Tetragonal Ca4PS2Cl from first principles

Ca4PS2Cl was derived from Ca4AsS2Cl (I4/mmm) by replacing As by P.

How was it computed?
We optimised the atoms and lattice with plane-wave HSE06 in VASP, keeping the symmetry. For comparison we relaxed it with r2SCAN (VASP), the machine-learned potential PET-OMAD-S and OFR2 (VASP).

Computing times, on virtual CPUs of a shared Intel Xeon server
Method | k-points | One run
HSE06 (VASP) | 2×2×2 | not given
r2SCAN (VASP) | 6×6×6 | not given
OFR2 (VASP) | 6×6×6 | not given
TASK (GPAW) | 6×6×6 | 16 min on 2 CPUs
TPSSh (VASP) | 3×3×3 | not given
PET-OMAD-S | n/a | under 1 s on 1 CPU
One run is the wall time to compute the 8-atom cell from scratch, at fixed geometry with those k-points, plus any analysis of its bands, orbitals and charges, which differs between methods. Semilocal runs correct the energies, forces and stresses of HSE06 (VASP) and TPSSh (VASP) for a coarse k-mesh, and a single run's time leaves them out.

The formation energy's elemental references include orthorhombic P and the S8 molecule. OFR2 is an orbital-free form of r2SCAN, made for metals, which takes the density's Laplacian in place of the kinetic energy density. OFR2 typically makes a semiconductor's gap 1.0 eV too narrow. The HSE06 k-mesh is coarse, which can put its gap about 0.1 eV off.

Where are the atoms?
The crystal is tetragonal, I4/mmm (No. 139), with a = 5.729 Å, c = 11.693 Å. Its sites are S 4d (0, 1/2, 1/4); Cl 2b (0, 0, 1/2); Ca 4c (0, 1/2, 0), 4e (0, 0, 0.2356); P 2a (0, 0, 0).

What does the calculation predict?
Property | HSE06 | r2SCAN | PET-OMAD-S | OFR2
Band gap (eV) | 2.39 | 1.81 | n/a | 1.55
Formation energy (eV/atom) | −2.036 | −2.186 | −1.964 | n/a
Volume per atom (Å³) | 23.98 | 23.94 | 23.00 | 23.13
Bulk modulus (GPa) | 51 | 53 | 52 | n/a
Harmonic-mean hole mass (m_e) | n/a | 0.63 | n/a | 0.60
Shear modulus (GPa) | 36 | 37 | 35 | n/a
Debye temperature from elasticity (K) | 430 | 438 | 425 | n/a
Highest TO phonon at Γ (cm⁻¹) | n/a | n/a | 307 | n/a

In HSE06 the gap is nearly direct; the valence edge is mainly P p; the conduction edge is mainly Ca d.

What is known of its stability?
At 0 K, PBEsol in the program GPAW finds no imaginary vibration at the zone centre.